Monoclinic K4Sb3Br3 from first principles

The starting structure is that of K2S3 (Cmc2_1), with S replaced by equal parts of Sb and Br in one ordered arrangement.

We optimised the atoms and lattice with plane-wave PBEsol in VASP, keeping the symmetry. For comparison we relaxed it with the machine-learned potential PET-OMAD-S.

Computing times, on virtual CPUs of a shared server
Method | k-points | One run
PBEsol (VASP) | 5×5×3 | 3.1 min on 2 CPUs
SCAN (VASP) | 5×5×3 | 6.3 min on 2 CPUs
HSE06 (VASP) | 3×3×2 | 6.4 min on 6 CPUs
PET-OMAD-S | n/a | under 1 s on 1 CPU
One run is the wall time to compute the 10-atom cell from scratch, at fixed geometry with those k-points, plus any analysis of its bands, orbitals and charges, which differs between methods.

A machine-learned potential finds that this structure, once disturbed, distorts and gains at least 123 meV per atom. The density of states is a broadened average over interpolated bands, and can be 20% or more from the value at the Fermi level itself. The formation energy's elemental references include the Br2 molecule.

The crystal is monoclinic (Cm). Its primitive cell in extended XYZ format, in Å:
10
Lattice="4.3824 -4.2195 -1.4518 4.3824 4.2195 -1.4518 -1.9942 0 10.3924" pbc="T T T"
K 3.475 0 4.354
K 4.596 0 0.821
K -0.465 0 4.212
K -1.553 0 8.727
Br 1.538 2.436 4.726
Br 1.538 -2.436 4.726
Br 1.567 0 1.542
Sb 6.733 -1.391 -1.953
Sb 6.733 1.391 -1.953
Sb 2.358 0 7.677

Property | PBEsol | PET-OMAD-S
Formation energy (eV/atom) | −0.941 | −0.955
Volume per atom (Å³) | 35.99 | 35.76
Density of states at E_F (states/eV per atom) | 0.36 | n/a

It has no band gap in PBEsol, and the states at the Fermi level are mainly Sb p. Local-orbital PBE in the program SIESTA disagrees on the volume per atom, giving 38.86 Å³.

At 0 K, PET-OMAD-S finds it unstable, with imaginary vibration at the zone centre (down to 31i cm⁻¹).